Relaxed structures: CaAl2ZrO6

In CaAl2ZrO6 at 4.5 GPa, every Ca atom was replaced by Sr, Sn or Pb. Each began in the structure of CaAl2ZrO6, and the atoms and the lattice relaxed at 4.5 GPa within its symmetry.

SrAl2ZrO6 (R32), at 4.5 GPa, relaxed in PBEsol (VASP):
{"group": "R32", "cell": {"a": 5.227, "c": 12.624}, "sites": [["Al", "6c", 0, 0, 0.2524], ["O", "9d", 0, 0.4494, 0], ["O", "9e", 0, 0.6052, 0.5], ["Sr", "3a", 0, 0, 0], ["Zr", "3b", 0, 0, 0.5]]}

SnAl2ZrO6 (R32), at 4.5 GPa, relaxed in PBEsol (VASP):
{"group": "R32", "cell": {"a": 5.238, "c": 12.65}, "sites": [["Al", "6c", 0, 0, 0.2515], ["O", "9d", 0, 0.4447, 0], ["O", "9e", 0, 0.6071, 0.5], ["Sn", "3a", 0, 0, 0], ["Zr", "3b", 0, 0, 0.5]]}

PbAl2ZrO6 (R32), at 4.5 GPa, relaxed in PBEsol (VASP):
{"group": "R32", "cell": {"a": 5.259, "c": 12.745}, "sites": [["Al", "6c", 0, 0, 0.2522], ["O", "9d", 0, 0.4531, 0], ["O", "9e", 0, 0.6078, 0.5], ["Pb", "3a", 0, 0, 0], ["Zr", "3b", 0, 0, 0.5]]}
